Relaxed structures: HfSiC2

Films of HfSiC2 with (11-20) faces were cut to different thicknesses. Each has the bulk's composition, and bare surfaces. Indices refer to the conventional cell of the ordered crystal (R3m). The in-plane lattice was held at the bulk's, and all atoms relaxed.

The (11-20) surface of HfSiC2 (R3m), 4.9 Å film, relaxed in PBEsol (GPAW):
12
Lattice="5.8871 0.0003 0 -1.8355 5.3892 0 0 0 16.281" pbc="T T F"
Hf 2.913 2.088 6.366
C 0.961 5.357 6.435
C 4.9 2.756 6.676
Si -0.612 4.554 6.845
C 0.168 0.107 8.141
Si 0.034 2.04 8.141
C 1.884 2.633 8.141
Hf 2.135 4.784 8.141
Si -0.612 4.554 9.436
C 4.9 2.756 9.605
C 0.961 5.357 9.846
Hf 2.913 2.088 9.915

The (11-20) surface of HfSiC2 (R3m), 6.6 Å film, relaxed in PBEsol (GPAW):
16
Lattice="5.8871 0.0003 0 -1.8355 5.3892 0 0 0 17.9215" pbc="T T F"
Hf 2.907 2.065 6.334
C 0.951 5.343 6.446
C 4.844 2.764 6.804
Si -0.614 4.564 6.949
Si 0.076 2.023 8.13
C 1.875 2.641 8.061
Hf 2.134 4.762 8.122
C 0.171 0.091 8.157
Hf 3.052 2.068 9.8
C -0.747 2.785 9.764
Si -0.842 4.717 9.792
C 0.957 5.335 9.861
Si 0.304 1.869 10.973
C 5.762 0.069 11.118
C 1.869 2.649 11.475
Hf 1.99 4.76 11.587

The (11-20) surface of HfSiC2 (R3m), 8.2 Å film, relaxed in PBEsol (GPAW):
20
Lattice="5.8871 0.0003 0 -1.8355 5.3892 0 0 0 19.5621" pbc="T T F"
Hf 2.879 2.056 6.322
C 0.868 5.333 6.396
C 4.806 2.727 6.846
Si -0.657 4.536 6.967
Hf 2.14 4.768 8.018
C 1.872 2.647 8.053
C 0.168 0.088 8.226
Si 0.081 2.032 8.194
Hf 3.063 2.097 9.781
C -0.685 2.765 9.781
Si -0.75 4.729 9.781
C 1.06 5.36 9.781
C 0.168 0.088 11.336
Si 0.081 2.032 11.369
C 1.872 2.647 11.509
Hf 2.14 4.768 11.544
Si -0.657 4.536 12.595
C 4.806 2.727 12.716
Hf 2.879 2.056 13.24
C 0.868 5.333 13.166

The (11-20) surface of HfSiC2 (R3m), 9.8 Å film, relaxed in PBEsol (GPAW):
24
Lattice="5.8871 0.0003 0 -1.8355 5.3892 0 0 0 21.2026" pbc="T T F"
Hf 2.835 2.036 6.308
C 0.799 5.322 6.393
C 4.727 2.699 6.952
Si -0.704 4.516 7.016
C 1.806 2.651 8.004
Hf 2.129 4.762 7.983
C 0.152 0.071 8.285
Si 0.062 2.013 8.251
Hf 3.107 2.106 9.663
Si -0.705 4.743 9.837
C 1.109 5.372 9.768
C -0.662 2.782 9.853
C 0.256 0.087 11.349
Si 0.213 2.048 11.365
C 2.027 2.678 11.434
Hf 2.19 4.8 11.539
C -0.765 2.766 12.917
Si -0.856 4.708 12.951
Hf 3.047 2.067 13.219
C 0.889 5.346 13.198
Si 0.214 1.821 14.187
C 5.645 0.004 14.25
C 1.717 2.627 14.809
Hf 1.917 4.731 14.894
